Relaxed structures: CsK2Au2

The outermost plane of K on both faces of a (100) film of CsK2Au2 was replaced by Na or Rb. The film has 40 atoms in its cell. They relaxed, at the in-plane lattice that an earlier step gave it.

A (100) film of CsK2Au2, about 10 Å thick (on the ordered crystal's own axes), relaxed in PBEsol:
40
Lattice="9.8121 0 0 0 15.3597 0 0 0 20.6958" pbc="T T F"
K 9.143 4.294 6.136
K 4.237 11.066 6.136
K 5.621 1.705 6.314
K 0.715 13.654 6.314
Cs 4.853 6.185 6.546
Cs 9.759 9.174 6.546
Au 2.399 3.589 6.852
Au 7.305 11.771 6.852
Au 2.622 0.834 7.124
Au 7.528 14.525 7.124
Au 7.961 6.489 8.376
Au 3.055 8.871 8.376
Au 6.841 3.942 8.625
Au 1.935 11.417 8.625
K 1.5 6.027 8.957
K 6.406 9.333 8.957
Cs 9.656 1.457 9.116
Cs 4.75 13.903 9.116
K 3.745 2.737 9.533
K 8.651 12.623 9.533
K 8.651 4.943 11.163
K 3.745 10.416 11.163
Cs 4.75 6.223 11.58
Cs 9.656 9.136 11.58
K 6.406 1.653 11.739
K 1.5 13.706 11.739
Au 1.935 3.738 12.071
Au 6.841 11.622 12.071
Au 3.055 1.191 12.32
Au 7.961 14.169 12.32
Au 7.528 6.846 13.572
Au 2.622 8.514 13.572
Au 7.305 4.091 13.843
Au 2.399 11.269 13.843
Cs 9.759 1.495 14.15
Cs 4.853 13.865 14.15
K 0.715 5.975 14.382
K 5.621 9.385 14.382
K 4.237 3.386 14.56
K 9.143 11.974 14.56

A (100) film of CsK2Au2, about 10 Å thick (on the ordered crystal's own axes), relaxed in r2SCAN:
40
Lattice="9.8121 0 0 0 15.3597 0 0 0 20.6958" pbc="T T F"
K 9.12 4.264 6.041
K 4.214 11.096 6.041
K 5.6 1.708 6.19
K 0.694 13.652 6.19
Cs 4.864 6.219 6.397
Cs 9.77 9.141 6.397
Au 2.386 3.593 6.813
Au 7.292 11.767 6.813
Au 2.635 0.787 7.085
Au 7.541 14.573 7.085
Au 7.984 6.493 8.382
Au 3.078 8.867 8.382
Au 6.828 3.913 8.64
Au 1.922 11.447 8.64
K 1.502 6.017 8.929
K 6.408 9.343 8.929
Cs 9.666 1.47 9.15
Cs 4.76 13.89 9.15
K 3.756 2.714 9.499
K 8.662 12.646 9.499
K 8.662 4.966 11.197
K 3.756 10.394 11.197
Cs 4.76 6.21 11.546
Cs 9.666 9.149 11.546
K 6.408 1.663 11.767
K 1.502 13.697 11.767
Au 1.922 3.767 12.056
Au 6.828 11.593 12.056
Au 3.078 1.187 12.314
Au 7.984 14.173 12.314
Au 7.541 6.893 13.61
Au 2.635 8.467 13.61
Au 7.292 4.087 13.883
Au 2.386 11.272 13.883
Cs 9.77 1.461 14.298
Cs 4.864 13.899 14.298
K 0.694 5.972 14.506
K 5.6 9.388 14.506
K 4.214 3.416 14.654
K 9.12 11.944 14.654

A (100) film of CsK2Au2, about 10 Å thick (on the ordered crystal's own axes), with Na for the outermost K, relaxed in PBEsol:
40
Lattice="9.8121 0 0 0 15.3597 0 0 0 21.4271" pbc="T T F"
Na 9.021 4.359 6.893
Cs 4.746 5.903 6.901
Cs 9.652 9.457 6.901
Na 4.115 11.001 6.893
Na 6.061 1.458 7.205
Na 1.155 13.902 7.205
Au 2.028 3.579 7.336
Au 6.934 11.78 7.336
Au 2.952 0.962 7.447
Au 7.858 14.398 7.447
Au 7.843 6.399 8.699
Au 2.937 8.961 8.699
Au 6.853 3.803 8.953
Au 1.947 11.557 8.953
K 1.377 6.136 9.334
K 6.283 9.223 9.334
Cs 9.746 1.488 9.38
Cs 4.84 13.872 9.38
K 3.715 2.828 9.914
K 8.621 12.532 9.914
K 8.621 4.852 11.513
K 3.715 10.508 11.513
Cs 4.84 6.192 12.047
Cs 9.746 9.168 12.047
K 6.283 1.543 12.093
K 1.377 13.816 12.093
Au 1.947 3.877 12.474
Au 6.853 11.483 12.474
Au 2.937 1.281 12.728
Au 7.843 14.078 12.728
Au 7.858 6.718 13.98
Au 2.952 8.642 13.98
Au 6.934 4.1 14.091
Au 2.028 11.259 14.091
Na 1.155 6.222 14.222
Na 6.061 9.138 14.222
Cs 9.652 1.777 14.526
Na 4.115 3.321 14.534
Na 9.021 12.038 14.534
Cs 4.746 13.583 14.526

A (100) film of CsK2Au2, about 10 Å thick (on the ordered crystal's own axes), with Na for the outermost K, relaxed in r2SCAN:
40
Lattice="9.8121 0 0 0 15.3597 0 0 0 21.4271" pbc="T T F"
Na 8.961 4.366 6.815
Cs 4.752 5.933 6.754
Cs 9.658 9.427 6.754
Na 4.055 10.994 6.815
Na 6.125 1.46 7.081
Na 1.219 13.9 7.081
Au 3.009 0.98 7.336
Au 1.989 3.623 7.262
Au 6.895 11.736 7.262
Au 7.915 14.38 7.336
Au 7.848 6.387 8.723
Au 2.941 8.973 8.723
Au 6.84 3.752 8.956
Au 1.934 11.608 8.956
K 1.354 6.136 9.308
K 6.26 9.224 9.308
Cs 9.76 1.469 9.366
Cs 4.854 13.89 9.366
K 3.704 2.841 9.857
K 8.61 12.519 9.857
K 8.61 4.839 11.57
K 3.704 10.521 11.57
K 6.26 1.544 12.119
Cs 4.854 6.211 12.061
Cs 9.76 9.149 12.061
K 1.354 13.816 12.119
Au 1.934 3.928 12.471
Au 6.84 11.432 12.471
Au 2.941 1.293 12.704
Au 7.848 14.067 12.704
Au 7.915 6.7 14.091
Au 3.009 8.66 14.091
Au 6.895 4.057 14.165
Au 1.989 11.303 14.165
Na 1.219 6.22 14.346
Na 6.125 9.14 14.346
Na 4.055 3.314 14.613
Na 8.961 12.046 14.613
Cs 9.658 1.747 14.673
Cs 4.752 13.613 14.673
